Relaxed structures: V4InC2Sb

In V4InC2Sb, one V atom in 16 (site 2 of 2) was replaced by Zr, Ta or W. All runs used one cell of 32 atoms, in which the atoms and the lattice relaxed.

V4InC2Sb (P-6m2), relaxed in HSE12:
{"group": "P-6m2", "cell": {"a": 3.106, "c": 12.606}, "sites": [["C", "2i", "2/3", "1/3", 0.2559], ["In", "1a", 0, 0, 0], ["Sb", "1d", "1/3", "2/3", 0.5], ["V", "2g", 0, 0, 0.3311], ["V", "2h", "1/3", "2/3", 0.1817]]}

Zr substituting for V (site 2 of 2) in V4InC2Sb (P-6m2), 1 in 16, relaxed in r2SCAN:
{"group": "P3m1", "cell": {"a": 6.285, "c": 12.902}, "sites": [["C", "1c", "2/3", "1/3", 0.2581], ["C", "1c", "2/3", "1/3", 0.7412], ["C", "3d", 0.1656, 0.3313, 0.7423], ["C", "3d", 0.1709, 0.3418, 0.2628], ["In", "1b", "1/3", "2/3", 0.0014], ["In", "3d", 0.3469, 0.1734, 0.992], ["Sb", "1a", 0, 0, 0.5001], ["Sb", "3d", 0.5004, 0.0007, 0.5017], ["V", "1a", 0, 0, 0.8191], ["V", "1b", "1/3", "2/3", 0.3385], ["V", "1b", "1/3", "2/3", 0.6666], ["V", "3d", 0.0004, 0.5002, 0.1849], ["V", "3d", 0.3319, 0.166, 0.6666], ["V", "3d", 0.3364, 0.1682, 0.3372], ["V", "3d", 0.5, 0.0001, 0.8149], ["Zr", "1a", 0, 0, 0.1676]]}

Zr substituting for V (site 2 of 2) in V4InC2Sb (P-6m2), 1 in 16, relaxed in PBEsol:
{"group": "P3m1", "cell": {"a": 6.208, "c": 12.882}, "sites": [["C", "1c", "2/3", "1/3", 0.2574], ["C", "1c", "2/3", "1/3", 0.7417], ["C", "3d", 0.1659, 0.3317, 0.7427], ["C", "3d", 0.1711, 0.3422, 0.2624], ["In", "1b", "1/3", "2/3", 0.001], ["In", "3d", 0.3457, 0.1729, 0.9923], ["Sb", "1a", 0, 0, 0.5002], ["Sb", "3d", 0.5005, 0.0009, 0.502], ["V", "1a", 0, 0, 0.8202], ["V", "1b", "1/3", "2/3", 0.34], ["V", "1b", "1/3", "2/3", 0.6656], ["V", "3d", 0.0014, 0.5007, 0.1828], ["V", "3d", 0.3319, 0.166, 0.6656], ["V", "3d", 0.3361, 0.1681, 0.3379], ["V", "3d", 0.5, 0.0001, 0.8166], ["Zr", "1a", 0, 0, 0.1672]]}

Zr substituting for V (site 2 of 2) in V4InC2Sb (P-6m2), 1 in 16, relaxed in HSE06:
{"group": "P3m1", "cell": {"a": 6.257, "c": 12.788}, "sites": [["C", "1c", "2/3", "1/3", 0.2586], ["C", "1c", "2/3", "1/3", 0.7416], ["C", "3d", 0.1653, 0.3305, 0.7416], ["C", "3d", 0.171, 0.342, 0.2636], ["In", "1b", "1/3", "2/3", 0.0018], ["In", "3d", 0.3465, 0.1733, 0.9914], ["Sb", "1a", 0, 0, 0.4999], ["Sb", "3d", 0.5003, 0.0006, 0.5016], ["V", "1a", 0, 0, 0.8175], ["V", "1b", "1/3", "2/3", 0.338], ["V", "1b", "1/3", "2/3", 0.667], ["V", "3d", 0.0002, 0.5001, 0.1868], ["V", "3d", 0.0009, 0.5004, 0.8132], ["V", "3d", 0.3326, 0.1663, 0.6671], ["V", "3d", 0.337, 0.1685, 0.3371], ["Zr", "1a", 0, 0, 0.1687]]}

Zr substituting for V (site 2 of 2) in V4InC2Sb (P-6m2), 1 in 16, relaxed in HSE12:
{"group": "P3m1", "cell": {"a": 6.249, "c": 12.735}, "sites": [["C", "1c", "2/3", "1/3", 0.2586], ["C", "1c", "2/3", "1/3", 0.7421], ["C", "3d", 0.1649, 0.3297, 0.7416], ["C", "3d", 0.1711, 0.3423, 0.2636], ["In", "1b", "1/3", "2/3", 0.0021], ["In", "3d", 0.3469, 0.1734, 0.9913], ["Sb", "1a", 0, 0, 0.4996], ["Sb", "3d", 0.5002, 0.0003, 0.5014], ["V", "1a", 0, 0, 0.8176], ["V", "1b", "1/3", "2/3", 0.338], ["V", "1b", "1/3", "2/3", 0.6668], ["V", "3d", 0.0016, 0.5008, 0.8129], ["V", "3d", 0.3331, 0.1665, 0.6669], ["V", "3d", 0.3371, 0.1686, 0.3374], ["V", "3d", 0.5001, 0.0001, 0.1871], ["Zr", "1a", 0, 0, 0.1688]]}

Ta substituting for V (site 2 of 2) in V4InC2Sb (P-6m2), 1 in 16, relaxed in r2SCAN:
{"group": "P3m1", "cell": {"a": 6.256, "c": 12.861}, "sites": [["C", "1c", "2/3", "1/3", 0.2572], ["C", "1c", "2/3", "1/3", 0.7431], ["C", "3d", 0.1663, 0.3326, 0.7433], ["C", "3d", 0.1692, 0.3384, 0.2592], ["In", "1b", "1/3", "2/3", 0.9999], ["In", "3d", 0.34, 0.17, 0.9957], ["Sb", "1a", 0, 0, 0.5004], ["Sb", "3d", 0, 0.5, 0.501], ["Ta", "1a", 0, 0, 0.174], ["V", "1a", 0, 0, 0.8192], ["V", "1b", "1/3", "2/3", 0.3351], ["V", "1b", "1/3", "2/3", 0.667], ["V", "3d", 0.0001, 0.5, 0.8178], ["V", "3d", 0.3329, 0.1664, 0.6671], ["V", "3d", 0.3366, 0.1683, 0.3361], ["V", "3d", 0.5006, 0.0012, 0.1812]]}

Ta substituting for V (site 2 of 2) in V4InC2Sb (P-6m2), 1 in 16, relaxed in PBEsol:
{"group": "P3m1", "cell": {"a": 6.167, "c": 12.887}, "sites": [["C", "1c", "2/3", "1/3", 0.2564], ["C", "1c", "2/3", "1/3", 0.7436], ["C", "3d", 0.1664, 0.3328, 0.7437], ["C", "3d", 0.1694, 0.3388, 0.259], ["In", "1b", "1/3", "2/3", 0.9997], ["In", "3d", 0.3397, 0.1698, 0.9955], ["Sb", "1a", 0, 0, 0.5005], ["Sb", "3d", 0.5001, 0.0002, 0.5013], ["Ta", "1a", 0, 0, 0.1724], ["V", "1a", 0, 0, 0.821], ["V", "1b", "1/3", "2/3", 0.3367], ["V", "1b", "1/3", "2/3", 0.6657], ["V", "3d", 0.0001, 0.5001, 0.8197], ["V", "3d", 0.333, 0.1665, 0.6658], ["V", "3d", 0.3364, 0.1682, 0.3371], ["V", "3d", 0.5003, 0.0005, 0.179]]}

Ta substituting for V (site 2 of 2) in V4InC2Sb (P-6m2), 1 in 16, relaxed in HSE06:
{"group": "P3m1", "cell": {"a": 6.246, "c": 12.723}, "sites": [["C", "1c", "2/3", "1/3", 0.2576], ["C", "1c", "2/3", "1/3", 0.7427], ["C", "3d", 0.1662, 0.3325, 0.743], ["C", "3d", 0.1694, 0.3388, 0.2599], ["In", "1b", "1/3", "2/3", 0.9999], ["In", "3d", 0.3407, 0.1704, 0.9954], ["Sb", "1a", 0, 0, 0.5003], ["Sb", "3d", 0.0001, 0.5001, 0.5008], ["Ta", "1a", 0, 0, 0.1746], ["V", "1a", 0, 0, 0.8177], ["V", "1b", "1/3", "2/3", 0.3336], ["V", "1b", "1/3", "2/3", 0.6687], ["V", "3d", 0.0001, 0.5001, 0.8161], ["V", "3d", 0.3328, 0.1664, 0.6686], ["V", "3d", 0.3369, 0.1684, 0.3342], ["V", "3d", 0.5006, 0.0012, 0.1837]]}

Ta substituting for V (site 2 of 2) in V4InC2Sb (P-6m2), 1 in 16, relaxed in HSE12:
{"group": "P3m1", "cell": {"a": 6.237, "c": 12.675}, "sites": [["C", "1c", "2/3", "1/3", 0.2575], ["C", "1c", "2/3", "1/3", 0.7428], ["C", "3d", 0.1661, 0.3323, 0.743], ["C", "3d", 0.1696, 0.3391, 0.26], ["In", "1b", "1/3", "2/3", 0.9998], ["In", "3d", 0.341, 0.1705, 0.9953], ["Sb", "1a", 0, 0, 0.5004], ["Sb", "3d", 0.0002, 0.5001, 0.5008], ["Ta", "1a", 0, 0, 0.1747], ["V", "1a", 0, 0, 0.8175], ["V", "1b", "1/3", "2/3", 0.3335], ["V", "1b", "1/3", "2/3", 0.6688], ["V", "3d", 0.0004, 0.5002, 0.8158], ["V", "3d", 0.3329, 0.1665, 0.6687], ["V", "3d", 0.3371, 0.1685, 0.3342], ["V", "3d", 0.5006, 0.0013, 0.1838]]}

W substituting for V (site 2 of 2) in V4InC2Sb (P-6m2), 1 in 16, relaxed in r2SCAN:
{"group": "P3m1", "cell": {"a": 6.238, "c": 12.857}, "sites": [["C", "1c", "2/3", "1/3", 0.2564], ["C", "1c", "2/3", "1/3", 0.7443], ["C", "3d", 0.1668, 0.3336, 0.7439], ["C", "3d", 0.169, 0.3381, 0.2572], ["In", "1b", "1/3", "2/3", 0.9995], ["In", "3d", 0.3358, 0.1679, 0.9977], ["Sb", "1a", 0, 0, 0.5009], ["Sb", "3d", 0.0001, 0.5001, 0.5005], ["V", "1a", 0, 0, 0.8187], ["V", "1b", "1/3", "2/3", 0.3343], ["V", "1b", "1/3", "2/3", 0.6678], ["V", "3d", 0.0006, 0.5003, 0.8194], ["V", "3d", 0.3333, 0.1666, 0.6678], ["V", "3d", 0.3363, 0.1681, 0.3347], ["V", "3d", 0.5012, 0.0025, 0.1792], ["W", "1a", 0, 0, 0.1769]]}

W substituting for V (site 2 of 2) in V4InC2Sb (P-6m2), 1 in 16, relaxed in PBEsol:
{"group": "P3m1", "cell": {"a": 6.152, "c": 12.879}, "sites": [["C", "1c", "2/3", "1/3", 0.2559], ["C", "1c", "2/3", "1/3", 0.7446], ["C", "3d", 0.1668, 0.3335, 0.7443], ["C", "3d", 0.169, 0.3379, 0.2572], ["In", "1b", "1/3", "2/3", 0.9995], ["In", "3d", 0.3361, 0.168, 0.9975], ["Sb", "1a", 0, 0, 0.5008], ["Sb", "3d", 0.0001, 0.5, 0.5007], ["V", "1a", 0, 0, 0.8207], ["V", "1b", "1/3", "2/3", 0.3354], ["V", "1b", "1/3", "2/3", 0.6663], ["V", "3d", 0.0005, 0.5003, 0.8213], ["V", "3d", 0.3333, 0.1667, 0.6663], ["V", "3d", 0.3361, 0.1681, 0.3357], ["V", "3d", 0.501, 0.0019, 0.1776], ["W", "1a", 0, 0, 0.1751]]}

W substituting for V (site 2 of 2) in V4InC2Sb (P-6m2), 1 in 16, relaxed in HSE06:
{"group": "P3m1", "cell": {"a": 6.228, "c": 12.701}, "sites": [["C", "1c", "2/3", "1/3", 0.2567], ["C", "1c", "2/3", "1/3", 0.7439], ["C", "3d", 0.1666, 0.3332, 0.7435], ["C", "3d", 0.1695, 0.339, 0.2578], ["In", "1b", "1/3", "2/3", 0.9998], ["In", "3d", 0.3364, 0.1682, 0.9977], ["Sb", "1a", 0, 0, 0.5007], ["Sb", "3d", 0, 0.5, 0.5], ["V", "1a", 0, 0, 0.8173], ["V", "1b", "1/3", "2/3", 0.3336], ["V", "1b", "1/3", "2/3", 0.6693], ["V", "3d", 0.0007, 0.5004, 0.8179], ["V", "3d", 0.3333, 0.1666, 0.669], ["V", "3d", 0.3368, 0.1684, 0.3331], ["V", "3d", 0.501, 0.0021, 0.1813], ["W", "1a", 0, 0, 0.178]]}

W substituting for V (site 2 of 2) in V4InC2Sb (P-6m2), 1 in 16, relaxed in HSE12:
{"group": "P3m1", "cell": {"a": 6.228, "c": 12.642}, "sites": [["C", "1c", "2/3", "1/3", 0.2568], ["C", "1c", "2/3", "1/3", 0.7441], ["C", "3d", 0.1665, 0.3329, 0.7435], ["C", "3d", 0.1697, 0.3394, 0.2577], ["In", "1b", "1/3", "2/3", 0.9999], ["In", "3d", 0.3367, 0.1684, 0.9976], ["Sb", "1a", 0, 0, 0.501], ["Sb", "3d", 0, 0.5, 0.4999], ["V", "1a", 0, 0, 0.8171], ["V", "1b", "1/3", "2/3", 0.3331], ["V", "1b", "1/3", "2/3", 0.67], ["V", "3d", 0.0009, 0.5005, 0.8174], ["V", "3d", 0.3334, 0.1667, 0.6696], ["V", "3d", 0.3371, 0.1686, 0.3322], ["V", "3d", 0.5011, 0.0022, 0.1818], ["W", "1a", 0, 0, 0.1783]]}
